Trigonal Nb2GeO6 from first principles

This crystal was built from Hf2ZrO6 (P-3m1; itself made from HfO2 by substitution) by replacing Zr by Ti, then replacing Hf by Nb, then replacing Ti by Ge.

PBEsol: plane-wave DFT (VASP), gave the structure
SevenNet-0: machine-learned potential, relaxed for itself
rSCAN: meta-GGA DFT (VASP), at the PBEsol geometry

Computing times, on virtual CPUs of a shared server
Method | k-points | One run
PBEsol (VASP) | 10×10×4 | 1.8 min on 1 CPU
rSCAN (VASP) | 10×10×4 | 1.9 min on 2 CPUs
SevenNet-0 | n/a | under 1 s on 1 CPU
One run is the wall time to compute the 9-atom cell from scratch, at fixed geometry with those k-points, plus any analysis of its bands, orbitals and charges, which differs between methods.

A machine-learned potential finds that this structure, once disturbed, distorts and gains at least 120 meV per atom.

Property | Method and value
Band gap (eV) | PBEsol gives 1.41, rSCAN gives 1.58
Formation energy (eV/atom) | PBEsol gives −2.240, SevenNet-0 gives −2.071
Volume per atom (Å³) | PBEsol gives 10.62, SevenNet-0 gives 11.10
Bulk modulus (GPa) | SevenNet-0 gives 162
Harmonic-mean hole mass (m_e) | PBEsol gives 1.53
Highest TO phonon at Γ (cm⁻¹) | PBEsol gives 716, SevenNet-0 gives 660

In PBEsol the gap is indirect; the valence edge is mainly O p and Ge s; the conduction edge is mainly Nb d.

At 0 K, PBEsol finds it unstable, with imaginary vibration at the zone centre (down to 92i cm⁻¹).

The crystal is trigonal (P-3m1). Its primitive cell in extended XYZ format, in Å:
9
Lattice="3.573 0 0 -1.7865 3.0943 0 0 0 8.6474" pbc="T T T"
O 0 2.063 5.313
O 0 0 6.821
O 0 0 1.827
O 1.787 1.031 3.335
O 1.787 1.031 7.915
O 0 2.063 0.732
Ge 0 0 4.324
Nb 0 2.063 7.197
Nb 1.787 1.031 1.45

Nb has 8 O at 1.88 to 2.18 Å; Ge has 8 O at 2.29 to 2.50 Å.